Computed properties of CdMg3SeTe3 (P4/mmm)

This crystal was derived from CdHg3SeTe3 (P4/mmm; itself made from HgTe by substitution) by replacing Hg by Mg.

PBEsol: plane-wave DFT (Quantum ESPRESSO), gave the structure
PET-OMat-S: machine-learned potential, relaxed for itself

Computing times, on virtual CPUs of a shared server
Method | k-points | One run
PBEsol (Quantum ESPRESSO) | 6×6×6 | 1.7 min on 4 CPUs
PET-OMat-S | n/a | under 1 s on 1 CPU
One run is the wall time to compute the 8-atom cell from scratch, at fixed geometry with those k-points, plus any analysis of its bands, orbitals and charges, which differs between methods.

A machine-learned potential finds that this structure, once disturbed, distorts and gains at least 6 meV per atom. The density of states is a broadened average over interpolated bands, and can be 20% or more from the value at the Fermi level itself. The orbitals' densities at the program's own Fermi level add up to more than the PBEsol density of states. Two such values in three are over 10% too low, and some by half.

Property | PBEsol | PET-OMat-S
Formation energy (eV/atom) | −0.733 | −0.731
Volume per atom (Å³) | 24.93 | 26.02
Bulk modulus (GPa) | n/a | 52
Density of states at E_F (states/eV per atom) | 0.09 | n/a

It has no band gap in PBEsol, and the states at the Fermi level are mainly Te p and Se p.

At 0 K, PET-OMat-S finds it unstable, with imaginary vibration at the zone centre (down to 75i cm⁻¹).

The crystal is tetragonal (P4/mmm). Its primitive cell in POSCAR format:
CdMg3SeTe3
1.0
5.8317 0 0
0 5.8317 0
0 0 5.8651
Se Cd Te Mg
1 1 3 3
Direct
0 0 0
0 0 0.5
0.5 0 0.5
0.5 0.5 0
0 0.5 0.5
0 0.5 0
0.5 0 0
0.5 0.5 0.5